Relaxed structures: Cu4In3AlO8

The amount of Zn in Cu4In3AlO8 was varied, by putting it in place of one Cu atom (site 2 of 2) in cells of 32 and 16 atoms. In each cell the atoms and the lattice relaxed.

Cu4In3AlO8 (P2/m), relaxed in r2SCAN (VASP):
{"group": "P2/m", "cell": {"a": 5.56, "b": 3.183, "c": 11.672, "beta": 98.73}, "sites": [["Al", "1d", 0.5, 0, 0], ["Cu", "2m", 0.275, 0, 0.2437], ["Cu", "2n", 0.2726, 0.5, 0.7566], ["In", "1b", 0, 0.5, 0], ["In", "1c", 0, 0, 0.5], ["In", "1h", 0.5, 0.5, 0.5], ["O", "2m", 0.2299, 0, 0.0835], ["O", "2m", 0.3021, 0, 0.4029], ["O", "2n", 0.1986, 0.5, 0.597], ["O", "2n", 0.3331, 0.5, 0.9159]]}

Zn substituting for Cu (site 2 of 2) in Cu4In3AlO8 (P2/m), 12.5% Zn, relaxed in r2SCAN (VASP):
32
Lattice="0 -6.3795 0 5.5857 -3.1897 0.0115 -1.8391 3.1897 11.5882" pbc="T T T"
In 5.565 -7.974 0.037
Al 2.777 -6.368 0.029
In 5.563 -4.785 0.042
Al 2.777 -3.201 0.029
O 3.539 -7.974 0.973
O 1.123 -6.38 0.97
O 3.546 -4.785 0.981
O 1.123 -3.189 0.97
Cu 1.097 -6.392 2.828
Cu 3.592 -4.785 2.826
Cu 1.097 -3.177 2.828
Cu 3.577 -1.595 2.824
O 3.731 -4.785 4.668
O 0.939 -3.184 4.667
O 3.722 -1.595 4.67
O 0.939 -0.006 4.667
In 4.661 -6.379 5.79
In 1.874 -4.785 5.759
In 4.661 -3.191 5.79
In 1.872 -1.595 5.799
O 2.798 -6.372 6.937
O 0.011 -4.785 6.938
O 2.798 -3.197 6.937
O 0.015 -1.595 6.934
Zn 0.553 -4.785 8.757
Cu 2.614 -3.234 8.773
Cu 0.149 -1.595 8.774
Cu 2.614 0.044 8.773
O 2.593 -3.189 10.632
O 0.152 -1.595 10.616
O 2.593 -0.001 10.632
O 0.128 1.595 10.597

Zn substituting for Cu (site 2 of 2) in Cu4In3AlO8 (P2/m), 12.5% Zn, relaxed in PBEsol (VASP):
32
Lattice="0 -6.3776 0 5.5928 -3.1888 0.0125 -1.8393 3.1888 11.5468" pbc="T T T"
In 5.575 -7.972 0.037
Al 2.784 -6.367 0.03
In 5.57 -4.783 0.049
Al 2.784 -3.2 0.03
O 3.548 -7.972 0.974
O 1.126 -6.379 0.972
O 3.552 -4.783 0.98
O 1.126 -3.187 0.972
Cu 1.113 -6.392 2.819
Cu 3.582 -4.783 2.816
Cu 1.113 -3.174 2.819
Cu 3.567 -1.594 2.816
O 3.735 -4.783 4.646
O 0.939 -3.181 4.645
O 0.939 -0.007 4.645
O 3.724 -1.594 4.652
In 1.876 -4.783 5.731
In 4.666 -6.376 5.77
In 4.666 -3.191 5.77
In 1.873 -1.594 5.781
O 2.798 -6.367 6.92
O 0.018 -4.783 6.92
O 2.798 -3.199 6.92
O 0.015 -1.594 6.916
Zn 0.542 -4.783 8.727
Cu 2.615 -3.221 8.74
Cu 0.164 -1.594 8.743
Cu 2.615 0.033 8.74
O 2.6 -3.189 10.583
O 0.158 -1.594 10.574
O 2.6 0 10.583
O 0.138 1.594 10.558

Zn substituting for Cu (site 2 of 2) in Cu4In3AlO8 (P2/m), 25% Zn, relaxed in r2SCAN (VASP):
16
Lattice="0 -3.183 0 -5.6055 0 -0.0105 1.8479 0 -11.654" pbc="T T T"
In 1.819 -1.591 -11.607
Al -0.983 0 -11.617
O -0.21 -1.591 -10.676
O -2.637 0 -10.668
Cu -0.177 -1.591 -8.827
Cu -2.661 0 -8.814
O -0.039 -1.591 -6.983
O -2.821 0 -6.978
In -1.889 -1.591 -5.862
In 0.908 0 -5.865
O -3.766 -1.591 -4.723
O -0.949 0 -4.704
Zn -3.224 -1.591 -2.855
Cu -1.175 0 -2.847
O -3.644 -1.591 -0.972
O -1.16 0 -0.963

Zn substituting for Cu (site 2 of 2) in Cu4In3AlO8 (P2/m), 25% Zn, relaxed in PBEsol (VASP):
16
Lattice="0 -3.1834 0 -5.6109 0 -0.0127 1.845 0 -11.6117" pbc="T T T"
In 1.817 -1.592 -11.561
Al -0.987 0 -11.577
O -0.212 -1.592 -10.636
O -2.645 0 -10.626
Cu -0.2 -1.592 -8.795
Cu -2.652 0 -8.783
O -0.046 -1.592 -6.963
O -2.829 0 -6.959
In -1.896 -1.592 -5.844
In 0.904 0 -5.844
O -3.771 -1.592 -4.7
O -0.959 0 -4.68
Zn -3.223 -1.592 -2.847
Cu -1.169 0 -2.839
O -3.645 -1.592 -0.972
O -1.159 0 -0.971
